Relaxed structures: WCo3

In WCo3, every W atom was replaced by Ti or Ta. Each began in the structure of WCo3, and the atoms and the lattice relaxed within its symmetry.

TiCo3 (R-3m), spin-polarized, relaxed in r2SCAN (VASP) (doubtful):
{"group": "R-3m", "cell": {"a": 5.072, "c": 18.78}, "sites": [["Co", "9e", 0, 0.5, 0], ["Co", "18h", 0.0124, 0.5062, 0.224], ["Ti", "3a", 0, 0, 0], ["Ti", "6c", 0, 0, 0.2178]]}

TiCo3 (R-3m), spin-polarized, relaxed in PBEsol (VASP):
{"group": "R-3m", "cell": {"a": 5.028, "c": 18.391}, "sites": [["Co", "9e", 0, 0.5, 0], ["Co", "18h", 0.01, 0.505, 0.2223], ["Ti", "3a", 0, 0, 0], ["Ti", "6c", 0, 0, 0.222]]}

TiCo3 (R-3m), held on the lattice of WCo3, spin-polarized, relaxed in r2SCAN (VASP) (doubtful):
{"group": "R-3m", "cell": {"a": 5.052, "c": 18.498}, "sites": [["Co", "9e", 0, 0.5, 0], ["Co", "18h", 0.0125, 0.5063, 0.2237], ["Ti", "3a", 0, 0, 0], ["Ti", "6c", 0, 0, 0.2183]]}

TiCo3 (R-3m), held on the lattice of WCo3, spin-polarized, relaxed in PBEsol (VASP):
{"group": "R-3m", "cell": {"a": 5.034, "c": 18.274}, "sites": [["Co", "9e", 0, 0.5, 0], ["Co", "18h", 0.0101, 0.5051, 0.2224], ["Ti", "3a", 0, 0, 0], ["Ti", "6c", 0, 0, 0.2219]]}
